Relaxed structures: BaMoO4

In BaMoO4, every Ba atom was replaced by Mg or Sr. Each began in the structure of BaMoO4, and the atoms and the lattice relaxed within its symmetry.

MgMoO4 (I41/amd), relaxed in r2SCAN:
{"group": "I4_1/amd", "origin": 2, "cell": {"a": 6.725, "c": 6.639}, "sites": [["Mg", "4b", 0, 0.25, 0.375], ["Mo", "4a", 0, 0.25, 0.875], ["O", "16h", 0, 0.0402, 0.7153]]}

SrMoO4 (I41/amd), relaxed in r2SCAN:
{"group": "I4_1/amd", "origin": 2, "cell": {"a": 7.677, "c": 6.824}, "sites": [["Mo", "4a", 0, 0.25, 0.875], ["O", "16h", 0, 0.069, 0.715], ["Sr", "4b", 0, 0.25, 0.375]]}

SrMoO4 (I41/amd), held on the lattice of BaMoO4, relaxed in r2SCAN:
{"group": "I4_1/amd", "origin": 2, "cell": {"a": 8.018, "c": 7.139}, "sites": [["Mo", "4a", 0, 0.25, 0.875], ["O", "16h", 0, 0.0756, 0.7208], ["Sr", "4b", 0, 0.25, 0.375]]}

SrMoO4 (I41/amd), held on the lattice of BaMoO4, relaxed in PBEsol:
{"group": "I4_1/amd", "origin": 2, "cell": {"a": 7.982, "c": 7.057}, "sites": [["Mo", "4a", 0, 0.25, 0.875], ["O", "16h", 0, 0.0748, 0.7189], ["Sr", "4b", 0, 0.25, 0.375]]}
